La2Pd3CuSi4 (P-4m2)

This crystal was derived from La2Pd3CuAl4 (P-4m2) by replacing Al by Si.

How was it computed?
Structure relaxed by r2SCAN in the program VASP. Relaxed separately: PBEsol (VASP) and the machine-learned potential PET-OMAD-S.

Computing times, on virtual CPUs of a shared Intel Xeon server
Method | k-points | One run
r2SCAN (VASP) | 7×7×3 | not given
r2SCAN (GPAW) | 7×7×3 | 11 min on 8 CPUs
PBEsol (VASP) | 7×7×3 | not given
rMS-RPBEl (VASP) | 7×7×3 | not given
PET-OMAD-S | n/a | under 1 s on 1 CPU
PBEsol+DMFT (w2dynamics) | 8×8×4 | not given
One run is the wall time to compute the 10-atom cell from scratch, at fixed geometry with those k-points, plus any analysis of its bands, orbitals and charges, which differs between methods. DMFT's k-points and times are for primitive cells, which can have fewer atoms, and one run covers its bands and all the iterations of its loop.

The density of states is a broadened average over interpolated bands, and can be 20% or more from the value at the Fermi level itself.

Where are the atoms?
{"space_group": "P-4m2 (No. 115)", "abc_angstrom": [4.257, 4.257, 9.997], "angles": [90, 90, 90], "sites": [["Si", "1c", 0.5, 0.5, 0.5], ["Si", "1d", 0, 0, 0.5], ["Si", "2g", 0.5, 0, 0.1269], ["Cu", "1b", 0.5, 0.5, 0], ["Pd", "1a", 0, 0, 0], ["Pd", "2g", 0.5, 0, 0.3784], ["La", "2g", 0, 0.5, 0.2495]]}

What is known of its stability?
At 0 K, PET-OMAD-S finds no imaginary vibration in a supercell of 40 atoms.

What does the calculation predict?
Property | r2SCAN | PBEsol | PET-OMAD-S
Formation energy (eV/atom) | −0.852 | −0.877 | −0.861
Volume per atom (Å³) | 18.11 | 17.65 | 17.61
Bulk modulus (GPa) | n/a | n/a | 118
Density of states at E_F (states/eV per atom) | 0.43 | 0.47 | n/a

It has no band gap in r2SCAN. With 9×9×4 k-points in place of 7×7×3, r2SCAN gives a density of states at E_F of 0.39 states/eV per atom. Dynamical mean-field theory (PBEsol+DMFT in w2dynamics; U = 5.1 eV and J = 0.7 eV on Pd d; no 4f states) describes the paramagnet at 600 K. Such results depend on U and J. The paramagnet is a Fermi liquid. It has a mass enhancement of 1.0 and no large unscreened d moment.